Relaxed structures: Ga2AlPAs2

In Ga2AlPAs2, every P atom was replaced by N or Sb. Each began in the structure of Ga2AlPAs2, and the atoms and the lattice relaxed within its symmetry.

Ga2AlNAs2 (P3m1), unstable to distortion according to a learned potential, relaxed in PBEsol:
{"group": "P3m1", "cell": {"a": 3.746, "c": 9.2}, "sites": [["Al", "1a", 0, 0, 0.3742], ["As", "1b", "1/3", "2/3", 0.2642], ["As", "1c", "2/3", "1/3", 0.8982], ["Ga", "1b", "1/3", "2/3", 0.0025], ["Ga", "1c", "2/3", "1/3", 0.6328], ["N", "1a", 0, 0, 0.578]]}
